Crystal record: YTiSi2O7 (C2)

The starting structure is a calculated one from the Alexandria database (agm002304206).

We optimised the atoms and lattice with plane-wave r2SCAN in our DFT code, keeping the symmetry. For comparison we relaxed it with PBEsol (our DFT code) and the machine-learned potential MACE-MPA-0.

Computing times, on virtual CPUs of a shared AMD EPYC server
Method | k-points | One run
r2SCAN (our DFT code) | 5×5×6 | 2.1 min on 1 CPU
r2SCAN (VASP) | 5×5×6 | not given
PBEsol (our DFT code) | 5×5×6 | 75 s on 1 CPU
mBJ (VASP) | 5×5×6 | not given
HSEsol (our DFT code) | 3×3×3 | 93 s on 1 CPU
HSE06 (our DFT code) | 3×3×3 | 88 s on 1 CPU
G0W0@r2SCAN (VASP) | 2×2×3 | not given
evGW0@r2SCAN (VASP) | 2×2×3 | not given
MACE-MPA-0 | n/a | under 1 s on 1 CPU
PBEsol+DMFT (w2dynamics) | 8×6×6 | not given
One run is the wall time to compute the 11-atom cell from scratch, at fixed geometry with those k-points, plus any analysis of its bands, orbitals and charges, which differs between methods. DMFT's k-points and times are for primitive cells, which can have fewer atoms, and one run covers its bands and all the iterations of its loop.

r2SCAN often misses the gap of magnetic compounds like this one. Bulk YTiSi2O7 was computed with parallel spins. At its relaxed geometry under PBEsol, the lower of two antiparallel starts ends within 15 meV per magnetic atom, so the true order is left open.

Property | r2SCAN | PBEsol | MACE-MPA-0
Formation energy (eV/atom) | −3.283 | −3.059 | −3.151
Bulk modulus (GPa) | n/a | 153 | 125
Shear modulus (GPa) | n/a | 61 | 51

Local-orbital PBEsol in the program CP2K has no result, as it didn't converge within the allowed steps.

At 0 K, PBEsol finds no imaginary vibration at the zone centre.

The crystal is monoclinic (C2). Its primitive cell in fractional coordinates:
a, b, c = 5.428, 5.428, 4.643 Å; α, β, γ = 96.4°, 96.4°, 104.54°
O 0.7553 0.2447 0.5
O 0.3157 0.9218 0.2801
O 0.0782 0.6843 0.7199
O 0.7532 0.6653 0.2279
O 0.3347 0.2468 0.7721
O 0.5854 0.8836 0.7916
O 0.1164 0.4146 0.2084
Si 0.9249 0.5162 0.4141
Si 0.4838 0.0751 0.5859
Ti 0.3829 0.6171 0
Y 0.9973 0.0027 0

Y has 6 O at 2.21 to 2.40 Å; Ti has 6 O at 2.00 to 2.12 Å; Si has 4 O at 1.61 to 1.65 Å.